Relaxed structures: Al8As3Sb5

The As and Sb atoms of Al8As3Sb5 were arranged in different patterns on the sites that they share. All patterns used one cell of 16 atoms with 8 of these sites, and the atoms and the lattice relaxed.

Al8As3Sb5 (R3m), R3m order with 25% unlike pairs, relaxed in HSE06 (VASP):
{"group": "R3m", "cell": {"a": 4.233, "c": 83.031}, "sites": [["Al", "3a", 0, 0, 0.1273], ["Al", "3a", 0, 0, 0.2529], ["Al", "3a", 0, 0, 0.3735], ["Al", "3a", 0, 0, 0.4991], ["Al", "3a", 0, 0, 0.6247], ["Al", "3a", 0, 0, 0.7503], ["Al", "3a", 0, 0, 0.876], ["Al", "3a", 0, 0, 0.9965], ["As", "3a", 0, 0, 0.157], ["As", "3a", 0, 0, 0.2826], ["As", "3a", 0, 0, 0.6544], ["Sb", "3a", 0, 0, 0.0286], ["Sb", "3a", 0, 0, 0.4055], ["Sb", "3a", 0, 0, 0.5312], ["Sb", "3a", 0, 0, 0.7824], ["Sb", "3a", 0, 0, 0.908]]}

Al8As3Sb5 (R3m), R3m order with 25% unlike pairs, relaxed in PBEsol (VASP):
{"group": "R3m", "cell": {"a": 4.234, "c": 83.057}, "sites": [["Al", "3a", 0, 0, 0.1273], ["Al", "3a", 0, 0, 0.253], ["Al", "3a", 0, 0, 0.3734], ["Al", "3a", 0, 0, 0.499], ["Al", "3a", 0, 0, 0.6247], ["Al", "3a", 0, 0, 0.7504], ["Al", "3a", 0, 0, 0.876], ["Al", "3a", 0, 0, 0.9965], ["As", "3a", 0, 0, 0.157], ["As", "3a", 0, 0, 0.2827], ["As", "3a", 0, 0, 0.6544], ["Sb", "3a", 0, 0, 0.0285], ["Sb", "3a", 0, 0, 0.4055], ["Sb", "3a", 0, 0, 0.5311], ["Sb", "3a", 0, 0, 0.7824], ["Sb", "3a", 0, 0, 0.908]]}

Al8As3Sb5 (R3m), R3m order with 25% unlike pairs, relaxed in r2SCAN (VASP):
{"group": "R3m", "cell": {"a": 4.239, "c": 83.193}, "sites": [["Al", "3a", 0, 0, 0.1273], ["Al", "3a", 0, 0, 0.253], ["Al", "3a", 0, 0, 0.3734], ["Al", "3a", 0, 0, 0.4991], ["Al", "3a", 0, 0, 0.6247], ["Al", "3a", 0, 0, 0.7504], ["Al", "3a", 0, 0, 0.876], ["Al", "3a", 0, 0, 0.9965], ["As", "3a", 0, 0, 0.157], ["As", "3a", 0, 0, 0.2826], ["As", "3a", 0, 0, 0.6544], ["Sb", "3a", 0, 0, 0.0286], ["Sb", "3a", 0, 0, 0.4055], ["Sb", "3a", 0, 0, 0.5312], ["Sb", "3a", 0, 0, 0.7824], ["Sb", "3a", 0, 0, 0.9081]]}

Al8As3Sb5 (R3m), R3m order with 38% unlike pairs, relaxed in HSE06 (VASP):
{"group": "R3m", "cell": {"a": 4.233, "c": 83.061}, "sites": [["Al", "3a", 0, 0, 0.1251], ["Al", "3a", 0, 0, 0.2508], ["Al", "3a", 0, 0, 0.3713], ["Al", "3a", 0, 0, 0.5021], ["Al", "3a", 0, 0, 0.6226], ["Al", "3a", 0, 0, 0.7482], ["Al", "3a", 0, 0, 0.8738], ["Al", "3a", 0, 0, 0.9995], ["As", "3a", 0, 0, 0.3416], ["As", "3a", 0, 0, 0.5929], ["As", "3a", 0, 0, 0.8441], ["Sb", "3a", 0, 0, 0.0931], ["Sb", "3a", 0, 0, 0.2187], ["Sb", "3a", 0, 0, 0.47], ["Sb", "3a", 0, 0, 0.7162], ["Sb", "3a", 0, 0, 0.9675]]}

Al8As3Sb5 (R3m), R3m order with 38% unlike pairs, relaxed in PBEsol (VASP):
{"group": "R3m", "cell": {"a": 4.234, "c": 83.074}, "sites": [["Al", "3a", 0, 0, 0.1251], ["Al", "3a", 0, 0, 0.2508], ["Al", "3a", 0, 0, 0.3713], ["Al", "3a", 0, 0, 0.5021], ["Al", "3a", 0, 0, 0.6225], ["Al", "3a", 0, 0, 0.7482], ["Al", "3a", 0, 0, 0.8738], ["Al", "3a", 0, 0, 0.9995], ["As", "3a", 0, 0, 0.3416], ["As", "3a", 0, 0, 0.5928], ["As", "3a", 0, 0, 0.8441], ["Sb", "3a", 0, 0, 0.0931], ["Sb", "3a", 0, 0, 0.2188], ["Sb", "3a", 0, 0, 0.47], ["Sb", "3a", 0, 0, 0.7162], ["Sb", "3a", 0, 0, 0.9675]]}

Al8As3Sb5 (R3m), R3m order with 38% unlike pairs, relaxed in r2SCAN (VASP):
{"group": "R3m", "cell": {"a": 4.239, "c": 83.212}, "sites": [["Al", "3a", 0, 0, 0.1251], ["Al", "3a", 0, 0, 0.2508], ["Al", "3a", 0, 0, 0.3712], ["Al", "3a", 0, 0, 0.5021], ["Al", "3a", 0, 0, 0.6225], ["Al", "3a", 0, 0, 0.7482], ["Al", "3a", 0, 0, 0.8738], ["Al", "3a", 0, 0, 0.9995], ["As", "3a", 0, 0, 0.3416], ["As", "3a", 0, 0, 0.5929], ["As", "3a", 0, 0, 0.8442], ["Sb", "3a", 0, 0, 0.0931], ["Sb", "3a", 0, 0, 0.2187], ["Sb", "3a", 0, 0, 0.47], ["Sb", "3a", 0, 0, 0.7162], ["Sb", "3a", 0, 0, 0.9674]]}

Al8As3Sb5 (R3m), R3m order with 12% unlike pairs, relaxed in HSE06 (VASP):
{"group": "R3m", "cell": {"a": 4.234, "c": 83.039}, "sites": [["Al", "3a", 0, 0, 0.127], ["Al", "3a", 0, 0, 0.2476], ["Al", "3a", 0, 0, 0.3732], ["Al", "3a", 0, 0, 0.504], ["Al", "3a", 0, 0, 0.6194], ["Al", "3a", 0, 0, 0.7501], ["Al", "3a", 0, 0, 0.8758], ["Al", "3a", 0, 0, 0.9963], ["As", "3a", 0, 0, 0.2179], ["As", "3a", 0, 0, 0.5897], ["As", "3a", 0, 0, 0.8461], ["Sb", "3a", 0, 0, 0.095], ["Sb", "3a", 0, 0, 0.3412], ["Sb", "3a", 0, 0, 0.4719], ["Sb", "3a", 0, 0, 0.7181], ["Sb", "3a", 0, 0, 0.9643]]}

Al8As3Sb5 (R3m), R3m order with 12% unlike pairs, relaxed in PBEsol (VASP):
{"group": "R3m", "cell": {"a": 4.234, "c": 83.057}, "sites": [["Al", "3a", 0, 0, 0.1271], ["Al", "3a", 0, 0, 0.2476], ["Al", "3a", 0, 0, 0.3732], ["Al", "3a", 0, 0, 0.5041], ["Al", "3a", 0, 0, 0.6193], ["Al", "3a", 0, 0, 0.7501], ["Al", "3a", 0, 0, 0.8758], ["Al", "3a", 0, 0, 0.9963], ["As", "3a", 0, 0, 0.2179], ["As", "3a", 0, 0, 0.5896], ["As", "3a", 0, 0, 0.8461], ["Sb", "3a", 0, 0, 0.095], ["Sb", "3a", 0, 0, 0.3412], ["Sb", "3a", 0, 0, 0.472], ["Sb", "3a", 0, 0, 0.7181], ["Sb", "3a", 0, 0, 0.9642]]}

Al8As3Sb5 (R3m), R3m order with 12% unlike pairs, relaxed in r2SCAN (VASP):
{"group": "R3m", "cell": {"a": 4.24, "c": 83.189}, "sites": [["Al", "3a", 0, 0, 0.1271], ["Al", "3a", 0, 0, 0.2476], ["Al", "3a", 0, 0, 0.3732], ["Al", "3a", 0, 0, 0.504], ["Al", "3a", 0, 0, 0.6193], ["Al", "3a", 0, 0, 0.7501], ["Al", "3a", 0, 0, 0.8758], ["Al", "3a", 0, 0, 0.9963], ["As", "3a", 0, 0, 0.2179], ["As", "3a", 0, 0, 0.5897], ["As", "3a", 0, 0, 0.8461], ["Sb", "3a", 0, 0, 0.095], ["Sb", "3a", 0, 0, 0.3412], ["Sb", "3a", 0, 0, 0.4719], ["Sb", "3a", 0, 0, 0.7181], ["Sb", "3a", 0, 0, 0.9642]]}
